Relaxed structures: PtCu4

Biaxial strain was applied to PtCu4 in the (001) plane. Positive strain is tensile. Indices refer to the conventional cell of the ordered crystal (Immm). On the cubic axes of the simpler crystal in which Cu and Pt aren't told apart, (001) is of the type {110}. The atoms and the rest of the lattice relaxed, so that the only stress is the imposed one.

PtCu4 (Immm), +0.8% biaxial strain in the (001) plane, relaxed in PBEsol:
{"group": "Immm", "cell": {"a": 2.685, "b": 3.549, "c": 12.881}, "sites": [["Cu", "4i", 0, 0, 0.1056], ["Cu", "4i", 0, 0, 0.2978], ["Pt", "2c", 0, 0, 0.5]]}

PtCu4 (Immm), +1.6% biaxial strain in the (001) plane, relaxed in PBEsol:
{"group": "Immm", "cell": {"a": 2.707, "b": 3.577, "c": 12.791}, "sites": [["Cu", "4i", 0, 0, 0.105], ["Cu", "4i", 0, 0, 0.2977], ["Pt", "2c", 0, 0, 0.5]]}

PtCu4 (Immm), +2.4% biaxial strain in the (001) plane, relaxed in PBEsol:
{"group": "Immm", "cell": {"a": 2.728, "b": 3.605, "c": 12.707}, "sites": [["Cu", "4i", 0, 0, 0.1043], ["Cu", "4i", 0, 0, 0.2975], ["Pt", "2c", 0, 0, 0.5]]}

PtCu4 (Immm), +2.4% biaxial strain in the (001) plane, other dimensions held, relaxed in PBEsol:
{"group": "Immm", "cell": {"a": 2.728, "b": 3.605, "c": 12.98}, "sites": [["Cu", "4i", 0, 0, 0.1047], ["Cu", "4i", 0, 0, 0.2979], ["Pt", "2c", 0, 0, 0.5]]}
